Relaxed structures: ZrTiS4

In ZrTiS4, one Ti atom in 4 was replaced by V, Fe or Bi. All runs used one cell of 24 atoms, in which the atoms and the lattice relaxed.

V substituting for Ti in ZrTiS4 (Pmmn), 1 in 4, spin-polarized, relaxed in PBE:
24
Lattice="-3.5571 4.9535 0 -3.5571 -4.9535 0 3.5571 0 17.3098" pbc="T T T"
S -3.557 -2.477 1.5
S -3.557 2.477 1.5
Ti -1.779 -2.477 2.968
Ti -1.779 2.477 2.968
S -5.336 0 3.455
S -1.778 0 3.455
S -3.557 -2.477 4.837
S -3.557 2.477 4.837
Zr -3.557 0 5.496
Zr 0 0 5.496
S -5.335 0 7.134
S -1.779 0 7.134
S 0 -2.704 10.215
S 0 2.704 10.215
Zr -1.779 -2.477 11.842
Zr -1.779 2.477 11.842
S -1.7 0 12.485
S 1.7 0 12.485
S 0 -2.454 13.882
S 0 2.454 13.882
Ti -3.557 0 14.252
V 0 0 14.372
S -1.764 0 15.731
S 1.764 0 15.731

Fe substituting for Ti in ZrTiS4 (Pmmn), 1 in 4, spin-polarized, relaxed in PBE:
24
Lattice="-3.5408 4.9882 0 -3.5408 -4.9882 0 3.5408 0 17.17" pbc="T T T"
S -3.541 -2.496 1.41
S -3.541 2.496 1.41
Ti -1.77 -2.494 2.885
Ti -1.77 2.494 2.885
S -5.311 0 3.344
S -1.771 0 3.344
S -3.541 -2.494 4.754
S -3.541 2.494 4.754
Zr -3.541 0 5.381
Zr 0 0 5.381
S -5.311 0 7.026
S -1.771 0 7.026
S 0 -2.966 10.206
S 0 2.966 10.206
Zr -1.77 -2.494 11.803
Zr -1.77 2.494 11.803
S -1.604 0 12.488
S 1.604 0 12.488
S 0 -2.551 13.786
S 0 2.551 13.786
Ti -3.541 0 14.238
Fe 0 0 14.278
S -1.701 0 15.679
S 1.701 0 15.679

Bi substituting for Ti in ZrTiS4 (Pmmn), 1 in 4, spin-polarized, relaxed in PBE (doubtful):
24
Lattice="-3.6318 4.9882 0 -3.6318 -4.9882 0 3.6318 0 17.6458" pbc="T T T"
S -3.632 -2.488 1.645
S -3.632 2.488 1.645
Ti -1.816 -2.494 3.078
Ti -1.816 2.494 3.078
S -5.449 0 3.549
S -1.814 0 3.549
S -3.632 -2.494 4.938
S -3.632 2.494 4.938
Zr -3.632 0 5.571
Zr 0 0 5.573
S -5.447 0 7.179
S -1.817 0 7.179
S 0 -2.642 10.34
S 0 2.642 10.34
Zr -1.816 -2.494 11.948
Zr -1.816 2.494 11.948
S -1.809 0 12.681
S 1.809 0 12.681
S 0 -2.597 13.932
S 0 2.597 13.932
Ti -3.632 0 14.531
Bi 0 0 14.884
S -2.19 0 16.306
S 2.19 0 16.306

Bi substituting for Ti in ZrTiS4 (Pmmn), 1 in 4, spin-polarized, relaxed in r2SCAN (doubtful: it relaxed to a cell whose proportions differ from the given one's by over 8%):
24
Lattice="-3.631 4.9874 0 -3.631 -4.9874 0 3.631 0 16.0475" pbc="T T T"
S -3.631 -2.449 1.259
S -3.631 2.449 1.259
Ti -1.816 -2.494 2.686
Ti -1.816 2.494 2.686
S -5.456 0 3.151
S -1.806 0 3.151
S -3.631 -2.495 4.535
S -3.631 2.495 4.535
Zr -3.631 0 5.162
Zr 0 0 5.172
S -5.443 0 6.764
S -1.819 0 6.764
S 0 -2.578 9.167
S 0 2.578 9.167
Zr -1.816 -2.494 10.769
Zr -1.816 2.494 10.769
S -1.815 0 11.479
S 1.815 0 11.479
S 0 -2.594 12.751
S 0 2.594 12.751
Ti -3.631 0 13.323
Bi 0 0 13.649
S -2.169 0 15.071
S 2.169 0 15.071
